Relaxed structures: BaCaZn

In BaCaZn, every Zn atom was replaced by Mg, Cu or Ga. Each began in the structure of BaCaZn, and the atoms and the lattice relaxed within its symmetry.

BaCaZn (P4/nmm), relaxed in vdW-DF3-opt2 (Quantum ESPRESSO):
{"group": "P4/nmm", "origin": 2, "cell": {"a": 3.869, "c": 13.732}, "sites": [["Ba", "2c", 0.25, 0.25, 0.8661], ["Ca", "2c", 0.25, 0.25, 0.6002], ["Zn", "2c", 0.25, 0.25, 0.287]]}

BaCaZn (P4/nmm), relaxed in r2SCAN+SOC (our DFT code):
{"group": "P4/nmm", "origin": 2, "cell": {"a": 3.916, "c": 14.191}, "sites": [["Ba", "2c", 0.25, 0.25, 0.8601], ["Ca", "2c", 0.25, 0.25, 0.5999], ["Zn", "2c", 0.25, 0.25, 0.2896]]}

BaCaZn (P4/nmm), relaxed in HSE06 (our DFT code):
{"group": "P4/nmm", "origin": 2, "cell": {"a": 3.989, "c": 14.204}, "sites": [["Ba", "2c", 0.25, 0.25, 0.8625], ["Ca", "2c", 0.25, 0.25, 0.6001], ["Zn", "2c", 0.25, 0.25, 0.2847]]}

BaCaZn (P4/nmm), relaxed in HSEsol+SOC (our DFT code):
{"group": "P4/nmm", "origin": 2, "cell": {"a": 3.912, "c": 14.012}, "sites": [["Ba", "2c", 0.25, 0.25, 0.8637], ["Ca", "2c", 0.25, 0.25, 0.6017], ["Zn", "2c", 0.25, 0.25, 0.283]]}

BaCaMg (P4/nmm), relaxed in PBEsol (our DFT code):
{"group": "P4/nmm", "origin": 2, "cell": {"a": 4.122, "c": 13.975}, "sites": [["Ba", "2c", 0.25, 0.25, 0.8762], ["Ca", "2c", 0.25, 0.25, 0.5882], ["Mg", "2c", 0.25, 0.25, 0.2871]]}

BaCaMg (P4/nmm), relaxed in r2SCAN+SOC (our DFT code):
{"group": "P4/nmm", "origin": 2, "cell": {"a": 4.202, "c": 14.393}, "sites": [["Ba", "2c", 0.25, 0.25, 0.8701], ["Ca", "2c", 0.25, 0.25, 0.5867], ["Mg", "2c", 0.25, 0.25, 0.2934]]}

BaCaMg (P4/nmm), relaxed in HSE06 (our DFT code):
{"group": "P4/nmm", "origin": 2, "cell": {"a": 4.308, "c": 13.928}, "sites": [["Ba", "2c", 0.25, 0.25, 0.8686], ["Ca", "2c", 0.25, 0.25, 0.5845], ["Mg", "2c", 0.25, 0.25, 0.2963]]}

BaCaMg (P4/nmm), relaxed in HSEsol+SOC (our DFT code):
{"group": "P4/nmm", "origin": 2, "cell": {"a": 4.244, "c": 13.785}, "sites": [["Ba", "2c", 0.25, 0.25, 0.8708], ["Ca", "2c", 0.25, 0.25, 0.586], ["Mg", "2c", 0.25, 0.25, 0.2931]]}

BaCaCu (P4/nmm), relaxed in PBEsol (our DFT code):
{"group": "P4/nmm", "origin": 2, "cell": {"a": 3.746, "c": 13.512}, "sites": [["Ba", "2c", 0.25, 0.25, 0.8622], ["Ca", "2c", 0.25, 0.25, 0.605], ["Cu", "2c", 0.25, 0.25, 0.2845]]}

BaCaCu (P4/nmm), relaxed in r2SCAN+SOC (our DFT code):
{"group": "P4/nmm", "origin": 2, "cell": {"a": 3.816, "c": 13.916}, "sites": [["Ba", "2c", 0.25, 0.25, 0.8587], ["Ca", "2c", 0.25, 0.25, 0.6043], ["Cu", "2c", 0.25, 0.25, 0.2882]]}

BaCaCu (P4/nmm), relaxed in HSE06 (our DFT code):
{"group": "P4/nmm", "origin": 2, "cell": {"a": 3.891, "c": 13.928}, "sites": [["Ba", "2c", 0.25, 0.25, 0.8616], ["Ca", "2c", 0.25, 0.25, 0.6021], ["Cu", "2c", 0.25, 0.25, 0.2883]]}

BaCaCu (P4/nmm), relaxed in HSEsol+SOC (our DFT code):
{"group": "P4/nmm", "origin": 2, "cell": {"a": 3.811, "c": 13.747}, "sites": [["Ba", "2c", 0.25, 0.25, 0.8619], ["Ca", "2c", 0.25, 0.25, 0.604], ["Cu", "2c", 0.25, 0.25, 0.2857]]}

BaCaGa (P4/nmm), relaxed in PBEsol (our DFT code):
{"group": "P4/nmm", "origin": 2, "cell": {"a": 3.878, "c": 13.513}, "sites": [["Ba", "2c", 0.25, 0.25, 0.8584], ["Ca", "2c", 0.25, 0.25, 0.5964], ["Ga", "2c", 0.25, 0.25, 0.2976]]}

BaCaGa (P4/nmm), relaxed in vdW-DF3-opt2 (Quantum ESPRESSO):
{"group": "P4/nmm", "origin": 2, "cell": {"a": 3.903, "c": 13.456}, "sites": [["Ba", "2c", 0.25, 0.25, 0.859], ["Ca", "2c", 0.25, 0.25, 0.5951], ["Ga", "2c", 0.25, 0.25, 0.3002]]}

BaCaGa (P4/nmm), relaxed in r2SCAN+SOC (our DFT code):
{"group": "P4/nmm", "origin": 2, "cell": {"a": 3.951, "c": 13.821}, "sites": [["Ba", "2c", 0.25, 0.25, 0.8522], ["Ca", "2c", 0.25, 0.25, 0.594], ["Ga", "2c", 0.25, 0.25, 0.3049]]}

BaCaGa (P4/nmm), relaxed in HSE06 (our DFT code):
{"group": "P4/nmm", "origin": 2, "cell": {"a": 3.96, "c": 14.086}, "sites": [["Ba", "2c", 0.25, 0.25, 0.8546], ["Ca", "2c", 0.25, 0.25, 0.5925], ["Ga", "2c", 0.25, 0.25, 0.3048]]}

BaCaGa (P4/nmm), relaxed in HSEsol+SOC (our DFT code):
{"group": "P4/nmm", "origin": 2, "cell": {"a": 3.897, "c": 13.931}, "sites": [["Ba", "2c", 0.25, 0.25, 0.8554], ["Ca", "2c", 0.25, 0.25, 0.5935], ["Ga", "2c", 0.25, 0.25, 0.3034]]}

BaCaCu (P4/nmm), held on the lattice of BaCaZn, relaxed in r2SCAN (our DFT code):
{"group": "P4/nmm", "origin": 2, "cell": {"a": 3.917, "c": 14.192}, "sites": [["Ba", "2c", 0.25, 0.25, 0.8551], ["Ca", "2c", 0.25, 0.25, 0.6034], ["Cu", "2c", 0.25, 0.25, 0.2903]]}

BaCaCu (P4/nmm), held on the lattice of BaCaZn, relaxed in PBEsol (our DFT code):
{"group": "P4/nmm", "origin": 2, "cell": {"a": 3.846, "c": 13.775}, "sites": [["Ba", "2c", 0.25, 0.25, 0.8587], ["Ca", "2c", 0.25, 0.25, 0.6045], ["Cu", "2c", 0.25, 0.25, 0.2864]]}

BaCaCu (P4/nmm), held on the lattice of BaCaZn, relaxed in r2SCAN+SOC (our DFT code):
{"group": "P4/nmm", "origin": 2, "cell": {"a": 3.916, "c": 14.191}, "sites": [["Ba", "2c", 0.25, 0.25, 0.8551], ["Ca", "2c", 0.25, 0.25, 0.6034], ["Cu", "2c", 0.25, 0.25, 0.2901]]}

BaCaCu (P4/nmm), held on the lattice of BaCaZn, relaxed in HSE06 (our DFT code):
{"group": "P4/nmm", "origin": 2, "cell": {"a": 3.989, "c": 14.205}, "sites": [["Ba", "2c", 0.25, 0.25, 0.8595], ["Ca", "2c", 0.25, 0.25, 0.6015], ["Cu", "2c", 0.25, 0.25, 0.2898]]}

BaCaCu (P4/nmm), held on the lattice of BaCaZn, relaxed in HSEsol+SOC (our DFT code):
{"group": "P4/nmm", "origin": 2, "cell": {"a": 3.912, "c": 14.016}, "sites": [["Ba", "2c", 0.25, 0.25, 0.8596], ["Ca", "2c", 0.25, 0.25, 0.6035], ["Cu", "2c", 0.25, 0.25, 0.2873]]}
